Relaxed structures: CuGaSeTe

Biaxial strain was applied to CuGaSeTe in the (100) plane. Positive strain is tensile. Indices refer to the conventional cell of the ordered crystal (Cc). On the tetragonal axes of the simpler crystal in which Cu and Ga aren't told apart, (100) is of the type {112}. The atoms and the rest of the lattice relaxed, so that the only stress is the imposed one.

CuGaSeTe (Cc), -1% biaxial strain in the (100) plane, relaxed in PBE (GPAW):
{"group": "Cc", "cell": {"a": 8.338, "b": 8.246, "c": 7.085, "beta": 124.59}, "sites": [["Cu", "4a", 0.3886, 0.363, 0.0008], ["Ga", "4a", 0.3647, 0.1158, 0.501], ["Se", "4a", 0.244, 0.1286, 0.7504], ["Te", "4a", 0.2527, 0.3816, 0.2478]]}

CuGaSeTe (Cc), +1% biaxial strain in the (100) plane, relaxed in PBE (GPAW):
{"group": "Cc", "cell": {"a": 8.321, "b": 8.413, "c": 7.194, "beta": 125.04}, "sites": [["Cu", "4a", 0.3645, 0.113, 0.4989], ["Ga", "4a", 0.3862, 0.3653, 0.9992], ["Se", "4a", 0.2547, 0.1219, 0.751], ["Te", "4a", 0.2446, 0.3689, 0.2509]]}

CuGaSeTe (Cc), +2% biaxial strain in the (100) plane, relaxed in PBE (GPAW):
{"group": "Cc", "cell": {"a": 8.317, "b": 8.496, "c": 7.166, "beta": 124.34}, "sites": [["Cu", "4a", 0.3655, 0.1131, 0.4981], ["Ga", "4a", 0.3862, 0.3651, 0.9984], ["Se", "4a", 0.2539, 0.1221, 0.7513], ["Te", "4a", 0.2444, 0.3692, 0.2522]]}

CuGaSeTe (Cc), +2% biaxial strain in the (100) plane, other dimensions held, relaxed in PBE (GPAW):
{"group": "Cc", "cell": {"a": 8.384, "b": 8.496, "c": 7.24, "beta": 124.88}, "sites": [["Cu", "4a", 0.365, 0.1133, 0.4989], ["Ga", "4a", 0.3861, 0.3653, 0.999], ["Se", "4a", 0.2542, 0.1222, 0.7509], ["Te", "4a", 0.2447, 0.3692, 0.2511]]}
